NaCaNiF6 (P-31c)

The starting structure is that of LiCaCoF6 (P-31c), with Co replaced by Ni, and Li replaced by Na.

VASP relaxed the atoms and the lattice in PBE+U, with PBE PAW potentials (F, Na_pv, Ca_pv, Ni_pv), a 520 eV cutoff, Gaussian smearing of 0.05 eV, U = 6.2 eV on Ni d and 5×5×3 k-points along the computed cell's own vectors. r2SCAN was run once at that geometry, with no U, from the same starting spins. The spins are collinear and spin–orbit coupling is left out, so no moment has an orbital part. An atom's moment is the part within a sphere round it, so the atoms' moments needn't add up to the cell's. In a test, such moments on V to Ni lay typically 0.2 to 0.4 μB from measured ordered moments. In a test, a search of spin orders like the one below ended with antiparallel spins for three in four known antiferromagnets, and with parallel ones for seven in eight ferromagnets.

Computing times, on virtual CPUs of a shared Intel Xeon server
Method | k-points | Work | Runs | Total CPU time
PBE+U (VASP) | 5×5×3 | 1 cell of 18 atoms, relaxed | 6 | 97 min
r2SCAN (VASP) | 5×5×3 | 1 cell of 18 atoms, fixed geometry | 1 | 38 min
A total includes any relaxation, mostly from another method's geometry, and further runs for band edges, spin states, other properties or references, whose cells and meshes can differ.

The PBE+U formation energy is against the pure elements, each relaxed by the same method but with no U on Ni. It includes the fitted corrections of Wang et al. (2021) that the Materials Project uses: −0.462 eV for each F and −2.541 eV for each Ni. In a test on known compounds, such values lay typically 0.05 eV per atom from measured enthalpies, and over 0.18 in one case of ten. It doesn't show whether the crystal is stable against other compounds.

The crystal is trigonal (P-31c). Its 18-atom cell in JSON:
{"lattice_angstrom": [[5.4677, 0.0, 0.0], [-2.7338, 4.7351, 0.0], [0.0, 0.0, 9.5125]], "species": ["F", "F", "F", "F", "F", "F", "F", "F", "F", "F", "F", "F", "Na", "Na", "Ca", "Ca", "Ni", "Ni"], "fractional": [[0.6775, 0.0493, 0.3645], [0.0493, 0.3718, 0.6355], [0.6282, 0.9507, 0.8645], [0.0493, 0.6775, 0.8645], [0.3225, 0.3718, 0.8645], [0.9507, 0.3225, 0.1355], [0.6282, 0.6775, 0.6355], [0.3718, 0.0493, 0.1355], [0.9507, 0.6282, 0.3645], [0.3718, 0.3225, 0.3645], [0.3225, 0.9507, 0.6355], [0.6775, 0.6282, 0.1355], [0.3333, 0.6667, 0.25], [0.6667, 0.3333, 0.75], [0.0, 0.0, 0.0], [0.0, 0.0, 0.5], [0.6667, 0.3333, 0.25], [0.3333, 0.6667, 0.75]]}

Spin moments in μB, in the same order of atoms:
PBE+U: 0.10 0.10 0.10 0.10 0.10 0.10 0.10 0.10 0.10 0.10 0.10 0.10 0.00 0.00 0.02 0.02 2.34 2.34
r2SCAN: 0.12 0.12 0.12 0.12 0.12 0.12 0.12 0.12 0.12 0.12 0.12 0.12 0.00 0.00 0.02 0.02 2.22 2.22

Property | Method and value
Net spin moment of the 18-atom cell | PBE+U gives 6.00 μB, r2SCAN gives 6.02 μB
Formation energy | PBE+U gives −2.962 eV/atom
Volume | PBE+U gives 13.68 Å³ per atom

In PBE+U the state given has parallel spins, and a gap at the computed k-points. Its spins started with sizes of 3 μB on Ni. The crystal was first relaxed from a start with parallel spins, and one other pattern of signs was then tried at that geometry. The first state is the one given. The other had antiparallel spins that cancel, and lay within 1 meV per atom of Ni of it, above or below. So small a difference leaves the true order open. The relaxation kept the symmetry of the atoms and their starting spins. Any distortions of under 0.02 Å were then averaged out.